Relaxed structures: SnSi7

One point defect at a time was put into SnSi7: Si-on-Sn antisite; Si vacancy (next to 4 Si); Sn-on-Si antisite (next to 4 Si). The perfect cell has 32 atoms. Its lattice was held, and the atoms relaxed.

SnSi7 (P-43m), relaxed in LDA (SIESTA):
{"group": "P-43m", "cell": {"a": 5.55}, "sites": [["Si", "3d", 0, 0, 0.5], ["Si", "4e", 0.2382, 0.2382, 0.2382], ["Sn", "1b", 0.5, 0.5, 0.5]]}

A neutral Si-on-Sn antisite in SnSi7 (P-43m), 32-atom cell, relaxed in r2SCAN (VASP):
{"group": "I-43m", "cell": {"a": 11.156}, "sites": [["Si", "2a", 0, 0, 0], ["Si", "8c", 0.1222, 0.1222, 0.8778], ["Si", "24g", 0.0008, 0.2476, 0.2476], ["Si", "24g", 0.1307, 0.3677, 0.6323], ["Sn", "6b", 0, 0, 0.5]]}

A neutral Si-on-Sn antisite in SnSi7 (P-43m), 32-atom cell, relaxed in LDA (SIESTA):
{"group": "I-43m", "cell": {"a": 11.1}, "sites": [["Si", "2a", 0, 0, 0], ["Si", "8c", 0.1223, 0.1223, 0.8777], ["Si", "24g", 0.0006, 0.2475, 0.2475], ["Si", "24g", 0.1307, 0.3676, 0.6324], ["Sn", "6b", 0, 0, 0.5]]}

A neutral Si vacancy (next to 4 Si) in SnSi7 (P-43m), 32-atom cell, relaxed in PBE (VASP):
{"group": "I-42m", "cell": {"a": 11.223, "c": 11.223}, "sites": [["Si", "2b", 0, 0, 0.5], ["Si", "4c", 0, 0.5, 0], ["Si", "8i", 0.0883, 0.0883, 0.1489], ["Si", "8i", 0.1306, 0.1306, 0.6195], ["Si", "16j", 0.001, 0.2486, 0.7401], ["Si", "16j", 0.1155, 0.3751, 0.8695], ["Sn", "8i", 0.2238, 0.2238, 0.0035]]}

A neutral Si vacancy (next to 4 Si) in SnSi7 (P-43m), 32-atom cell, relaxed in LDA (SIESTA):
{"group": "I-42m", "cell": {"a": 11.1, "c": 11.1}, "sites": [["Si", "2b", 0, 0, 0.5], ["Si", "4c", 0, 0.5, 0], ["Si", "8i", 0.0864, 0.0864, 0.1476], ["Si", "8i", 0.1314, 0.1314, 0.6185], ["Si", "16j", 0.0007, 0.248, 0.7399], ["Si", "16j", 0.1154, 0.3746, 0.8693], ["Sn", "8i", 0.2226, 0.2226, 0.0034]]}

A neutral Sn-on-Si antisite (next to 4 Si) in SnSi7 (P-43m), 32-atom cell, relaxed in LDA (SIESTA):
{"group": "I-42m", "cell": {"a": 11.1, "c": 11.1}, "sites": [["Si", "2b", 0, 0, 0.5], ["Si", "4c", 0, 0.5, 0], ["Si", "8i", 0.1181, 0.1181, 0.6304], ["Si", "8i", 0.1277, 0.1277, 0.1411], ["Si", "16j", 0.0003, 0.2526, 0.2535], ["Si", "16j", 0.117, 0.3806, 0.8703], ["Sn", "2a", 0, 0, 0], ["Sn", "8i", 0.2482, 0.2482, 0.4994]]}
